Relaxed structures: SnSe2

In SnSe2, one Sn atom in 9 was replaced by Ge or Sb. All runs used one cell of 27 atoms, in which the atoms and the lattice relaxed.

Ge substituting for Sn in SnSe2 (P-3m1), 1 in 9, relaxed in PBE+D3(BJ) (VASP):
{"group": "R-3m", "cell": {"a": 11.465, "c": 17.948}, "sites": [["Ge", "3a", 0, 0, 0], ["Se", "18h", 0.106, 0.2121, 0.9134], ["Se", "18h", 0.1108, 0.5554, 0.9108], ["Se", "18h", 0.1111, 0.2221, 0.5778], ["Sn", "6c", 0, 0, 0.3328], ["Sn", "18f", 0, 0.332, 0]]}
